Crystal record: ScInAlAs3 (P3m1)

ScInAlAs3 was derived from ScInAlN3 (P3m1; itself made from ScN by substitution) by replacing N by As.

VASP relaxed the cell in PBEsol, with PBE PAW potentials (Al, Sc_sv, As, In_d), a 520 eV cutoff, Gaussian smearing of 0.1 eV. That geometry also served for r2SCAN (GPAW). A copy was also relaxed with the machine-learned potential PET-MAD-S 1.6.

Computing times, on virtual CPUs of a shared server
Method | k-points | One run
PBEsol (VASP) | 12×12×4 | not given
r2SCAN (GPAW) | 12×12×4 | 5.2 min on 8 CPUs
PET-MAD-S 1.6 | n/a | under 1 s on 1 CPU
One run is the wall time to compute the 6-atom cell from scratch, at fixed geometry with those k-points, plus any analysis of its bands, orbitals and charges, which differs between methods.

The density of states is a broadened average over interpolated bands, and can be 20% or more from the value at the Fermi level itself.

Property | PBEsol | PET-MAD-S 1.6 | r2SCAN
Formation energy (eV/atom) | −0.487 | −0.612 | n/a
Volume per atom (Å³) | 20.27 | 20.54 | n/a
Bulk modulus (GPa) | n/a | 85 | n/a
Density of states at E_F (states/eV per atom) | 0.28 | n/a | 0.22

It has no band gap in PBEsol.

At 0 K, PET-MAD-S 1.6 finds no imaginary vibration in a supercell of 24 atoms.

The crystal is trigonal (P3m1). Its primitive cell in POSCAR format:
ScInAlAs3
1.0
3.8518 0 0
-1.9259 3.3358 0
0 0 9.4647
As Al Sc In
3 1 1 1
Direct
0.3333 0.6667 0.8422
0 0 0.4792
0.6667 0.3333 0.1781
0.3333 0.6667 0.328
0 0 0.0083
0.6667 0.3333 0.6642